Relaxed structures: DyTlSe2

Films of DyTlSe2 with (11-20) faces were cut to different thicknesses. Each has the bulk's composition, and bare surfaces. The in-plane lattice was held at the bulk's, and all atoms relaxed.

DyTlSe2 (R-3m), spin-polarized, relaxed in r2SCAN (VASP):
{"group": "R-3m", "cell": {"a": 4.204, "c": 22.834}, "sites": [["Dy", "3b", 0, 0, 0.5], ["Se", "6c", 0, 0, 0.2352], ["Tl", "3a", 0, 0, 0]]}

The (11-20) surface of DyTlSe2 (R-3m), 4.1 Å film, spin-polarized, relaxed in PBEsol (our DFT code):
8
Lattice="7.9189 0.0003 0 -2.1364 6.7958 0 0 0 15.0565" pbc="T T F"
Se 1.725 1.508 6.483
Tl -1.068 3.398 6.526
Se 4.057 5.288 6.483
Dy 3.959 0 7.032
Dy 2.891 3.398 8.025
Tl 0 0 8.531
Se 5.125 1.89 8.573
Se 0.657 4.906 8.573
